Sc4IrAu (P4/mmm)

Sc4IrAu was built from Ti4IrAu (P4/mmm) by replacing Ti by Sc.

The geometry is from PBEsol (our DFT code, 420 eV cutoff) under symmetry constraints. Values from the hybrid HSE06 (our DFT code), the machine-learned potential PET-OMat-S and r2SCAN (VASP) follow a separate relaxation.

Computing times, on virtual CPUs of a shared AMD EPYC server
Method | k-points | One run
PBEsol (our DFT code) | 11×11×3 | 50 s on 1 CPU
r2SCAN (VASP) | 11×11×3 | not given
TM (VASP) | 11×11×3 | not given
HSE06 (our DFT code) | 9×9×3 | 92 s on 6 CPUs
PET-OMat-S | n/a | under 1 s on 1 CPU
One run is the wall time to compute the 6-atom cell from scratch, at fixed geometry with those k-points, plus any analysis of its bands, orbitals and charges, which differs between methods.

HSE06 tends to make a metal's bands too wide and its moments too large, so a GGA is often nearer to measurement. The density of states is a broadened average over interpolated bands, and can be 20% or more from the value at the Fermi level itself. The spins were started parallel, and another order may lie lower. A review of the runs doubts the spin moment per atom from r2SCAN (VASP), as a missing or small moment may come from starting with too little spin, or none.

Property | PBEsol | HSE06 | PET-OMat-S | r2SCAN
Formation energy (eV/atom) | −0.558 | −0.661 | −0.581 | n/a
Spin moment per atom (μB) | 0.17 | 0.20 | n/a | 0.00
Volume per atom (Å³) | 20.00 | 20.63 | 20.78 | n/a
Bulk modulus (GPa) | n/a | 87 | 79 | n/a
Density of states at E_F (states/eV per atom) | 1.38 | 0.55 | n/a | 1.33
Shear modulus (GPa) | n/a | 39 | 33 | n/a
Debye temperature from elasticity (K) | n/a | 275 | 254 | n/a

It has no band gap in PBEsol, and the states at the Fermi level are mainly Sc d. It has none in HSE06 either. With 15×15×5 k-points in place of 11×11×3, PBEsol gives a spin moment per atom of 0.14 μB.

At 0 K, r2SCAN finds no imaginary vibration at the zone centre, though HSE06 finds it unstable, with imaginary vibration at the zone centre (down to 166i cm⁻¹).

{"space_group": "P4/mmm (No. 123)", "abc_angstrom": [3.168, 3.168, 11.958], "angles": [90, 90, 90], "sites": [["Sc", "2g", 0, 0, 0.3462], ["Sc", "2h", 0.5, 0.5, 0.1344], ["Ir", "1a", 0, 0, 0], ["Au", "1d", 0.5, 0.5, 0.5]]}